Relaxed structures from a DFT study of Zr on La's site in La2O3 (P-3m1)

They can include metastable forms and reference structures, such as a clean host or a free molecule. Learned potentials proposed many of the starting structures, and made any amorphous part.

A periodic cell (La23O36Zr, net moment 1 μB), relaxed in DD-RSH-CAM:
60
Lattice="7.8705 0 -6.1266 -3.9353 6.8161 -6.1266 3.9353 6.8161 6.1266" pbc="T T T"
O 1.936 5.794 -8.354
O 5.906 5.69 -8.342
O 3.942 9.068 -8.307
La 3.929 4.543 -7.663
La 5.901 7.94 -7.636
La 1.996 8.003 -7.625
O 5.711 3.579 -6.27
O 2.009 3.472 -6.159
O 2.067 10.204 -6.197
O 5.918 10.227 -6.211
O 7.81 6.722 -6.061
O -0.082 6.799 -6.083
O 3.931 6.851 -6.138
La 4.028 2.304 -4.596
La -1.99 5.605 -4.645
La 1.946 5.641 -4.553
La 5.885 5.699 -4.629
La 3.917 9.097 -4.599
La 7.882 9.069 -4.613
La 5.985 12.596 -4.629
La -0.093 9.02 -4.547
Zr 8.139 2.413 -4.293
O 6.234 1.366 -4.096
O 7.739 4.391 -3.958
O -2.16 7.884 -3.971
O 5.879 7.97 -3.967
O 7.844 11.333 -3.957
O 3.995 11.381 -4.009
O 0.002 4.505 -3.949
O 3.947 4.567 -3.901
O 1.952 7.913 -3.943
O 1.98 12.465 -2.25
O -0.017 2.228 -2.219
O 5.965 5.71 -2.156
O 9.797 5.719 -2.241
O 0.033 8.978 -2.187
O 3.927 9.11 -2.179
O 7.884 9.064 -2.218
O 3.94 2.281 -2.123
O 1.976 5.59 -2.054
La -0.043 11.332 -1.596
La 3.952 11.389 -1.578
La 1.906 1.073 -1.512
La -0.093 4.482 -1.488
La 7.937 4.502 -1.497
La 4.06 4.596 -1.53
La 2.001 7.906 -1.511
La 5.916 7.992 -1.538
La 9.845 7.954 -1.518
O 0.021 13.356 -0.172
O 4.022 6.843 -0.079
O 1.948 10.199 0.006
O 8.001 6.904 0.064
O 1.508 3.11 0.273
La 1.902 5.596 1.542
La 5.951 5.704 1.498
La 3.943 9.055 1.512
O 3.963 4.522 2.009
O 1.975 7.898 2.109
O 5.954 7.971 2.149
